Relaxed structures: SrLaAgSTe2

In SrLaAgSTe2, every Ag atom was replaced by Li or Na. Each began in the structure of SrLaAgSTe2, and the atoms and the lattice relaxed within its symmetry.

SrLaAgSTe2 (Cmcm), relaxed in r2SCAN (VASP):
{"group": "Cmcm", "cell": {"a": 4.467, "b": 14.649, "c": 10.951}, "sites": [["Ag", "4c", 0, 0.4803, 0.75], ["La", "4a", 0, 0, 0], ["S", "4c", 0, 0.077, 0.75], ["Sr", "4c", 0, 0.2749, 0.25], ["Te", "8f", 0, 0.3494, 0.5643]]}

SrLaAgSTe2 (Cmcm), relaxed in PBEsol (VASP):
{"group": "Cmcm", "cell": {"a": 4.376, "b": 14.382, "c": 10.782}, "sites": [["Ag", "4c", 0, 0.4802, 0.75], ["La", "4a", 0, 0, 0], ["S", "4c", 0, 0.0766, 0.75], ["Sr", "4c", 0, 0.2753, 0.25], ["Te", "8f", 0, 0.3467, 0.5651]]}

SrLaLiSTe2 (Cmcm), relaxed in PBEsol (VASP):
{"group": "Cmcm", "cell": {"a": 4.413, "b": 14.181, "c": 10.813}, "sites": [["La", "4a", 0, 0, 0], ["Li", "4c", 0, 0.483, 0.75], ["S", "4c", 0, 0.0717, 0.75], ["Sr", "4c", 0, 0.2741, 0.25], ["Te", "8f", 0, 0.3498, 0.568]]}

SrLaNaSTe2 (Cmcm), relaxed in PBEsol (VASP):
{"group": "Cmcm", "cell": {"a": 4.595, "b": 14.446, "c": 10.772}, "sites": [["La", "4a", 0, 0, 0], ["Na", "4c", 0, 0.492, 0.75], ["S", "4c", 0, 0.0844, 0.75], ["Sr", "4c", 0, 0.2674, 0.25], ["Te", "8f", 0, 0.351, 0.5558]]}

SrLaNaSTe2 (Cmcm), held on the lattice of SrLaAgSTe2, relaxed in r2SCAN (VASP):
{"group": "Cmcm", "cell": {"a": 4.467, "b": 14.647, "c": 10.951}, "sites": [["La", "4a", 0, 0, 0], ["Na", "4c", 0, 0.4871, 0.75], ["S", "4c", 0, 0.0828, 0.75], ["Sr", "4c", 0, 0.2696, 0.25], ["Te", "8f", 0, 0.3504, 0.558]]}

SrLaNaSTe2 (Cmcm), held on the lattice of SrLaAgSTe2, relaxed in PBEsol (VASP):
{"group": "Cmcm", "cell": {"a": 4.376, "b": 14.382, "c": 10.782}, "sites": [["La", "4a", 0, 0, 0], ["Na", "4c", 0, 0.4862, 0.75], ["S", "4c", 0, 0.085, 0.75], ["Sr", "4c", 0, 0.2688, 0.25], ["Te", "8f", 0, 0.3475, 0.5571]]}
